Relaxed structures: Li4SiO4

In Li4SiO4, every Si atom was replaced by Ge or Sn. Each began in the structure of Li4SiO4, and the atoms and the lattice relaxed within its symmetry.

Li4SiO4 (P-1), relaxed in PBEsol (VASP):
{"group": "P-1", "cell": {"a": 5.001, "b": 5.006, "c": 7.493, "alpha": 82.65, "beta": 71.01, "gamma": 68.3}, "sites": [["Li", "2i", 0.0752, 0.2496, 0.4076], ["Li", "2i", 0.2387, 0.2634, 0.9935], ["Li", "2i", 0.3884, 0.7859, 0.8064], ["Li", "2i", 0.4878, 0.237, 0.5572], ["O", "2i", 0.1501, 0.6644, 0.0468], ["O", "2i", 0.1803, 0.0277, 0.6305], ["O", "2i", 0.3006, 0.5169, 0.3751], ["O", "2i", 0.3664, 0.9862, 0.1938], ["Si", "2i", 0.1595, 0.7815, 0.2369]]}

Li4GeO4 (P-1), held on the lattice of Li4SiO4, relaxed in PBEsol (VASP):
{"group": "P-1", "cell": {"a": 5.0, "b": 5.006, "c": 7.493, "alpha": 82.65, "beta": 71.01, "gamma": 68.3}, "sites": [["Ge", "2i", 0.163, 0.7797, 0.2285], ["Li", "2i", 0.0754, 0.2468, 0.4105], ["Li", "2i", 0.2434, 0.2581, 0.9945], ["Li", "2i", 0.3905, 0.7815, 0.7931], ["Li", "2i", 0.4839, 0.2366, 0.5626], ["O", "2i", 0.1557, 0.6614, 0.0228], ["O", "2i", 0.1925, 0.017, 0.6232], ["O", "2i", 0.3042, 0.506, 0.3835], ["O", "2i", 0.3828, 0.997, 0.1924]]}
